Crystal record: Pd2Ni3B2 (C2/m)

This crystal was modelled from Pt2Ni3B2 (C2/m) by replacing Pt by Pd.

We optimised the atoms and lattice with plane-wave r2SCAN in VASP, keeping the symmetry. For comparison we relaxed it with PBEsol (VASP) and the machine-learned potential PET-OMat-S.

Computing times, on virtual CPUs of a shared AMD EPYC server
Method | k-points | One run
r2SCAN (VASP) | 13×13×6 | not given
r2SCAN (GPAW) | 13×13×6 | 17 min on 8 CPUs
PBEsol (VASP) | 13×13×6 | not given
PET-OMat-S | n/a | under 1 s on 1 CPU
One run is the wall time to compute the 7-atom cell from scratch, at fixed geometry with those k-points, plus any analysis of its bands, orbitals and charges, which differs between methods.

The properties listed below are for a state with no moment on Ni. The density of states is a broadened average over interpolated bands, and can be 20% or more from the value at the Fermi level itself.

The crystal is monoclinic (C2/m). Its primitive cell in fractional coordinates:
a, b, c = 4.403, 4.403, 6.465 Å; α, β, γ = 112.38°, 112.38°, 39°
B 0.3488 0.3488 0.759
B 0.6512 0.6512 0.241
Ni 0 0 0
Ni 0.1221 0.1221 0.4281
Ni 0.8779 0.8779 0.5719
Pd 0.3398 0.3398 0.2058
Pd 0.6602 0.6602 0.7942

Property | Method and value
Formation energy (eV/atom) | r2SCAN gives −0.226, PBEsol gives −0.280, PET-OMat-S gives −0.221
Volume per atom (Å³) | r2SCAN gives 10.31, PBEsol gives 10.15, PET-OMat-S gives 10.52
Bulk modulus (GPa) | PET-OMat-S gives 204
Density of states at E_F (states/eV per atom) | r2SCAN gives 0.43, PBEsol gives 0.45

It has no band gap in r2SCAN, and the states at the Fermi level are mainly Ni d and Pd d.

At 0 K, PET-OMat-S finds no imaginary vibration in a supercell of 56 atoms.